Relaxed structures: Ga4BAs5

In Ga4BAs5, every As atom was replaced by P or Sb. Each began in the structure of Ga4BAs5, and the atoms and the lattice relaxed within its symmetry.

Ga4BAs5 (I-4), relaxed in PBEsol (our DFT code):
{"group": "I-4", "cell": {"a": 8.636, "c": 5.489}, "sites": [["As", "2b", 0, 0, 0.5], ["As", "8g", 0.0869, 0.6812, 0.0338], ["B", "2c", 0, 0.5, 0.25], ["Ga", "8g", 0.1022, 0.2087, 0.7484]]}

Ga4BAs5 (I-4), relaxed in vdW-DF3-opt1 (Quantum ESPRESSO):
{"group": "I-4", "cell": {"a": 8.632, "c": 5.485}, "sites": [["As", "2b", 0, 0, 0.5], ["As", "8g", 0.0873, 0.6815, 0.033], ["B", "2c", 0, 0.5, 0.25], ["Ga", "8g", 0.1021, 0.2084, 0.7484]]}

Ga4BAs5 (I-4), relaxed in HISS (our DFT code):
{"group": "I-4", "cell": {"a": 8.613, "c": 5.47}, "sites": [["As", "2b", 0, 0, 0.5], ["As", "8g", 0.0874, 0.6814, 0.0323], ["B", "2c", 0, 0.5, 0.25], ["Ga", "8g", 0.1023, 0.208, 0.7486]]}

Ga4BP5 (I-4), relaxed in PBEsol (our DFT code):
{"group": "I-4", "cell": {"a": 8.279, "c": 5.262}, "sites": [["B", "2c", 0, 0.5, 0.25], ["Ga", "8g", 0.1026, 0.2088, 0.749], ["P", "2b", 0, 0, 0.5], ["P", "8g", 0.0862, 0.6797, 0.0352]]}

Ga4BP5 (I-4), relaxed in HISS (our DFT code):
{"group": "I-4", "cell": {"a": 8.269, "c": 5.252}, "sites": [["B", "2c", 0, 0.5, 0.25], ["Ga", "8g", 0.1026, 0.2082, 0.749], ["P", "2b", 0, 0, 0.5], ["P", "8g", 0.0867, 0.6801, 0.0338]]}

Ga4BSb5 (I-4), relaxed in PBEsol (our DFT code):
{"group": "I-4", "cell": {"a": 9.348, "c": 5.941}, "sites": [["B", "2c", 0, 0.5, 0.25], ["Ga", "8g", 0.1017, 0.2086, 0.7485], ["Sb", "2b", 0, 0, 0.5], ["Sb", "8g", 0.0881, 0.6828, 0.032]]}

Ga4BSb5 (I-4), relaxed in vdW-DF3-opt1 (Quantum ESPRESSO):
{"group": "I-4", "cell": {"a": 9.364, "c": 5.95}, "sites": [["B", "2c", 0, 0.5, 0.25], ["Ga", "8g", 0.1016, 0.2084, 0.7484], ["Sb", "2b", 0, 0, 0.5], ["Sb", "8g", 0.0883, 0.6832, 0.0313]]}

Ga4BSb5 (I-4), relaxed in HISS (our DFT code):
{"group": "I-4", "cell": {"a": 9.329, "c": 5.925}, "sites": [["B", "2c", 0, 0.5, 0.25], ["Ga", "8g", 0.1019, 0.2079, 0.7488], ["Sb", "2b", 0, 0, 0.5], ["Sb", "8g", 0.0885, 0.6828, 0.0306]]}

Ga4BP5 (I-4), held on the lattice of Ga4BAs5, relaxed in r2SCAN (our DFT code):
{"group": "I-4", "cell": {"a": 8.658, "c": 5.499}, "sites": [["B", "2c", 0, 0.5, 0.25], ["Ga", "8g", 0.1027, 0.2076, 0.7469], ["P", "2b", 0, 0, 0.5], ["P", "8g", 0.0869, 0.68, 0.0331]]}

Ga4BP5 (I-4), held on the lattice of Ga4BAs5, relaxed in PBEsol (our DFT code):
{"group": "I-4", "cell": {"a": 8.636, "c": 5.489}, "sites": [["B", "2c", 0, 0.5, 0.25], ["Ga", "8g", 0.1029, 0.2081, 0.7469], ["P", "2b", 0, 0, 0.5], ["P", "8g", 0.0862, 0.6792, 0.0347]]}

Ga4BP5 (I-4), held on the lattice of Ga4BAs5, relaxed in HISS (our DFT code):
{"group": "I-4", "cell": {"a": 8.613, "c": 5.47}, "sites": [["B", "2c", 0, 0.5, 0.25], ["Ga", "8g", 0.1027, 0.2075, 0.7471], ["P", "2b", 0, 0, 0.5], ["P", "8g", 0.087, 0.68, 0.0329]]}
